Relaxed structures: CdZn3Te4

One point defect at a time was put into CdZn3Te4: Te vacancy (site 1 of 4); Cd-on-Te antisite (site 4 of 4); Cu interstitial. The perfect cell has 32 atoms. Its lattice was held, and the atoms relaxed.

A neutral Te vacancy (site 1 of 4) in CdZn3Te4 (R3m), 32-atom cell, relaxed in r2SCAN:
31
Lattice="-4.392 -7.6071 0 4.392 -7.6071 0 0 5.0714 14.4473" pbc="T T T"
Te 0 -2.444 0.686
Te 0 -10.096 0.928
Te -2.191 -6.295 0.974
Te 2.192 -6.295 0.974
Zn 0 -12.596 1.81
Zn -2.246 -8.89 1.77
Zn 2.246 -8.89 1.77
Zn 0 -4.931 1.83
Te 0 -12.681 4.448
Te -2.202 -8.889 4.417
Te 2.203 -8.889 4.417
Te 0 -5.068 4.507
Zn 0 -0.021 5.292
Zn 0 -7.66 5.381
Zn -2.214 -3.797 5.366
Zn 2.214 -3.797 5.366
Te 0 0.038 7.914
Te 0 -8.103 8.005
Te -2.32 -3.8 8.026
Te 2.32 -3.8 8.026
Cd -1.995 -6.425 8.846
Cd 1.996 -6.425 8.846
Cd 0 -2.56 8.864
Cd 0 -10.823 10.088
Te -2.174 -6.304 11.751
Te 2.174 -6.304 11.751
Te 0 -2.568 11.799
Zn 0 2.889 12.279
Zn 0 -5.133 12.757
Zn -1.751 -0.959 12.886
Zn 1.751 -0.959 12.886

A neutral Te vacancy (site 1 of 4) in CdZn3Te4 (R3m), 32-atom cell, relaxed in PBEsol:
31
Lattice="-4.3577 -7.5478 0 4.3577 -7.5478 0 0 5.0319 14.3058" pbc="T T T"
Te 0 -2.428 0.672
Te 0 -10.013 0.918
Te -2.174 -6.246 0.966
Te 2.175 -6.246 0.966
Zn -2.228 -8.818 1.749
Zn 2.228 -8.818 1.749
Zn 0 -12.498 1.786
Zn 0 -4.898 1.809
Te 0 -12.585 4.407
Te -2.185 -8.822 4.379
Te 2.186 -8.822 4.379
Te 0 -5.035 4.473
Zn 0 -0.022 5.246
Zn 0 -7.608 5.336
Zn -2.197 -3.771 5.314
Zn 2.197 -3.771 5.314
Te 0 0.05 7.849
Te 0 -8.084 7.95
Te -2.316 -3.765 7.957
Te 2.317 -3.765 7.957
Cd -1.966 -6.375 8.756
Cd 1.967 -6.375 8.756
Cd 0 -2.539 8.762
Cd 0 -10.719 10.01
Te -2.163 -6.238 11.625
Te 2.164 -6.238 11.625
Te 0 -2.553 11.66
Zn 0 2.86 12.179
Zn 0 -5.083 12.621
Zn -1.741 -0.954 12.744
Zn 1.741 -0.954 12.744

A neutral Cd-on-Te antisite (site 4 of 4) in CdZn3Te4 (R3m), 32-atom cell, relaxed in r2SCAN:
{"group": "R3m", "cell": {"a": 8.784, "c": 43.342}, "sites": [["Cd", "3a", 0, 0, 0.124], ["Cd", "3a", 0, 0, 0.3111], ["Cd", "9b", 0.0004, 0.5002, 0.1235], ["Te", "3a", 0, 0, 0.0588], ["Te", "3a", 0, 0, 0.5636], ["Te", "3a", 0, 0, 0.816], ["Te", "9b", 0.0007, 0.5004, 0.311], ["Te", "9b", 0.1667, 0.3334, 0.8978], ["Te", "9b", 0.1669, 0.3338, 0.15], ["Te", "9b", 0.1678, 0.3356, 0.3913], ["Zn", "3a", 0, 0, 0.376], ["Zn", "3a", 0, 0, 0.6247], ["Zn", "3a", 0, 0, 0.8776], ["Zn", "9b", 0.0012, 0.5006, 0.878], ["Zn", "9b", 0.0017, 0.5008, 0.6262], ["Zn", "9b", 0.1682, 0.3365, 0.7049]]}

A neutral Cd-on-Te antisite (site 4 of 4) in CdZn3Te4 (R3m), 32-atom cell, relaxed in PBEsol:
{"group": "R3m", "cell": {"a": 8.715, "c": 42.918}, "sites": [["Cd", "3a", 0, 0, 0.6886], ["Cd", "3a", 0, 0, 0.8759], ["Cd", "9b", 0.1669, 0.3339, 0.2099], ["Te", "3a", 0, 0, 0.1841], ["Te", "3a", 0, 0, 0.4364], ["Te", "3a", 0, 0, 0.9411], ["Te", "9b", 0.0001, 0.5, 0.4356], ["Te", "9b", 0.0006, 0.5003, 0.1834], ["Te", "9b", 0.0023, 0.5012, 0.942], ["Te", "9b", 0.1671, 0.3342, 0.0223], ["Zn", "3a", 0, 0, 0.1225], ["Zn", "3a", 0, 0, 0.3753], ["Zn", "3a", 0, 0, 0.6244], ["Zn", "9b", 0.0028, 0.5014, 0.6281], ["Zn", "9b", 0.1672, 0.3344, 0.4554], ["Zn", "9b", 0.168, 0.336, 0.7072]]}

A neutral Cu interstitial in CdZn3Te4 (R3m), 32-atom cell, relaxed in r2SCAN:
{"group": "R3m", "cell": {"a": 8.784, "c": 43.342}, "sites": [["Cd", "3a", 0, 0, 0.1131], ["Cd", "9b", 0.1698, 0.3397, 0.4515], ["Cu", "3a", 0, 0, 0.4784], ["Te", "3a", 0, 0, 0.0496], ["Te", "3a", 0, 0, 0.3066], ["Te", "3a", 0, 0, 0.5583], ["Te", "3a", 0, 0, 0.8131], ["Te", "9b", 0.0007, 0.5003, 0.5597], ["Te", "9b", 0.0021, 0.501, 0.3057], ["Te", "9b", 0.0084, 0.5042, 0.8128], ["Te", "9b", 0.1668, 0.3336, 0.3869], ["Zn", "3a", 0, 0, 0.3675], ["Zn", "3a", 0, 0, 0.6195], ["Zn", "3a", 0, 0, 0.8745], ["Zn", "9b", 0.0025, 0.5013, 0.8747], ["Zn", "9b", 0.0047, 0.5024, 0.3664], ["Zn", "9b", 0.1668, 0.3335, 0.9543]]}

A neutral Cu interstitial in CdZn3Te4 (R3m), 32-atom cell, relaxed in PBEsol:
{"group": "R3m", "cell": {"a": 8.715, "c": 42.918}, "sites": [["Cd", "3a", 0, 0, 0.3726], ["Cd", "9b", 0.0043, 0.5022, 0.3663], ["Cu", "3a", 0, 0, 0.0051], ["Te", "3a", 0, 0, 0.1782], ["Te", "3a", 0, 0, 0.436], ["Te", "3a", 0, 0, 0.672], ["Te", "3a", 0, 0, 0.9273], ["Te", "9b", 0.1667, 0.3335, 0.7643], ["Te", "9b", 0.1672, 0.3344, 0.2584], ["Te", "9b", 0.1681, 0.3362, 0.5125], ["Te", "9b", 0.1722, 0.3444, 0.0055], ["Zn", "3a", 0, 0, 0.1172], ["Zn", "3a", 0, 0, 0.6106], ["Zn", "3a", 0, 0, 0.8659], ["Zn", "9b", 0, 0.5, 0.8637], ["Zn", "9b", 0.1685, 0.337, 0.9437], ["Zn", "9b", 0.1698, 0.3396, 0.4516]]}
